Relaxed structures: MgYZn4

One point defect at a time was put into MgYZn4: Y vacancy; Mg interstitial. The perfect cell has 36 atoms. Its lattice was held, and the atoms relaxed.

MgYZn4 (P6/mmm), relaxed in r2SCAN:
{"group": "P6/mmm", "cell": {"a": 4.318, "c": 6.75}, "sites": [["Mg", "1b", 0, 0, 0.5], ["Y", "1a", 0, 0, 0], ["Zn", "4h", "1/3", "2/3", 0.2818]]}

MgYZn4 (P6/mmm), relaxed in PBEsol:
{"group": "P6/mmm", "cell": {"a": 4.325, "c": 6.571}, "sites": [["Mg", "1b", 0, 0, 0.5], ["Y", "1a", 0, 0, 0], ["Zn", "4h", "1/3", "2/3", 0.2693]]}

A neutral Y vacancy in MgYZn4 (P6/mmm), 36-atom cell, relaxed in r2SCAN:
{"group": "P6/mmm", "cell": {"a": 7.478, "c": 13.5}, "sites": [["Mg", "2e", 0, 0, 0.2434], ["Mg", "4h", "1/3", "2/3", 0.2486], ["Y", "1b", 0, 0, 0.5], ["Y", "2c", "1/3", "2/3", 0], ["Y", "2d", "1/3", "2/3", 0.5], ["Zn", "12n", 0, 0.3318, 0.135], ["Zn", "12n", 0, 0.3329, 0.3597]]}

A neutral Y vacancy in MgYZn4 (P6/mmm), 36-atom cell, relaxed in PBEsol:
{"group": "P6/mmm", "cell": {"a": 7.491, "c": 13.141}, "sites": [["Mg", "2e", 0, 0, 0.2428], ["Mg", "4h", "1/3", "2/3", 0.248], ["Y", "1b", 0, 0, 0.5], ["Y", "2c", "1/3", "2/3", 0], ["Y", "2d", "1/3", "2/3", 0.5], ["Zn", "12n", 0, 0.3307, 0.1281], ["Zn", "12n", 0, 0.3331, 0.3637]]}

A neutral Mg interstitial in MgYZn4 (P6/mmm), 36-atom cell, relaxed in r2SCAN:
{"group": "P-62m", "cell": {"a": 7.478, "c": 13.5}, "sites": [["Mg", "1a", 0, 0, 0], ["Mg", "3f", 0, 0.6257, 0], ["Mg", "3g", 0, 0.6716, 0.5], ["Y", "6i", 0, 0.643, 0.2538], ["Zn", "2e", 0, 0, 0.1868], ["Zn", "2e", 0, 0, 0.3841], ["Zn", "4h", "1/3", "2/3", 0.1149], ["Zn", "4h", "1/3", "2/3", 0.3956], ["Zn", "6i", 0, 0.3147, 0.1105], ["Zn", "6i", 0, 0.3304, 0.3947]]}

A neutral Mg interstitial in MgYZn4 (P6/mmm), 36-atom cell, relaxed in PBEsol:
{"group": "P-62m", "cell": {"a": 7.491, "c": 13.141}, "sites": [["Mg", "1a", 0, 0, 0], ["Mg", "3f", 0, 0.6244, 0], ["Mg", "3g", 0, 0.6679, 0.5], ["Y", "6i", 0, 0.6459, 0.2539], ["Zn", "2e", 0, 0, 0.1906], ["Zn", "2e", 0, 0, 0.3896], ["Zn", "4h", "1/3", "2/3", 0.1203], ["Zn", "4h", "1/3", "2/3", 0.3901], ["Zn", "6i", 0, 0.3152, 0.1154], ["Zn", "6i", 0, 0.3293, 0.3886]]}
